Relaxed structures: Hf2AsP

Films of Hf2AsP with (10-10) faces were cut to different thicknesses. Each has the bulk's composition, and bare surfaces. Indices refer to the conventional cell of the ordered crystal (R-3m). On the cubic axes of the simpler crystal in which P and As aren't told apart, (10-10) is of the type {211}. The in-plane lattice was held at the bulk's, and all atoms relaxed.

The (10-10) surface of Hf2AsP (R-3m), 4.3 Å film, relaxed in PBEsol:
16
Lattice="3.7062 0 0 0 18.4523 0 0 0 16.2096" pbc="T T F"
As 0 12.006 6.418
P 0 2.642 6.672
As 1.853 7.323 6.844
Hf 1.853 10.091 6.962
P 1.853 16.59 6.977
Hf 1.853 0.862 7.107
Hf 1.853 4.475 7.523
Hf 1.853 13.916 7.521
Hf 0 7.826 8.687
Hf 0 16.838 8.688
Hf 0 11.439 9.103
Hf 0 2.21 9.248
P 0 14.163 9.233
As 0 4.979 9.365
P 1.853 9.659 9.538
As 1.853 0.296 9.792

The (10-10) surface of Hf2AsP (R-3m), 5.3 Å film, relaxed in PBEsol:
20
Lattice="3.7062 0 0 0 18.4523 0 0 0 17.2795" pbc="T T F"
P 1.853 15.406 6.407
As 1.853 6.125 6.552
Hf 1.853 10.497 6.621
Hf 1.853 1.777 6.878
As 0 12.238 7.162
Hf 0 16.697 7.483
P 0 3.251 7.66
Hf 0 7.595 7.746
Hf 1.853 13.812 8.422
As 1.853 0 8.64
P 1.853 9.226 8.64
Hf 1.853 4.641 8.858
Hf 0 10.857 9.534
P 0 15.201 9.62
Hf 0 1.756 9.797
As 0 6.214 10.118
Hf 1.853 16.675 10.402
Hf 1.853 7.955 10.658
As 1.853 12.327 10.728
P 1.853 3.046 10.873

The (10-10) surface of Hf2AsP (R-3m), 6.4 Å film, relaxed in PBEsol:
24
Lattice="3.7062 0 0 0 18.4523 0 0 0 18.3494" pbc="T T F"
P 1.853 15.053 6.085
As 1.853 7.569 6.427
Hf 1.853 10.217 6.867
As 0 11.978 7.182
Hf 0 16.36 7.153
P 0 4.027 7.596
Hf 1.853 2.421 8.097
As 1.853 18.264 8.096
Hf 1.853 13.561 8.199
Hf 1.853 5.661 8.281
Hf 0 8.181 8.279
P 0 14.981 9.133
P 1.853 9.622 9.217
Hf 0 0.49 10.069
Hf 1.853 16.422 10.071
Hf 0 11.042 10.151
Hf 0 3.73 10.252
As 0 6.339 10.253
P 1.853 2.124 10.754
Hf 1.853 8.243 11.196
As 1.853 12.625 11.167
Hf 0 14.386 11.482
As 0 17.034 11.922
P 0 9.55 12.264
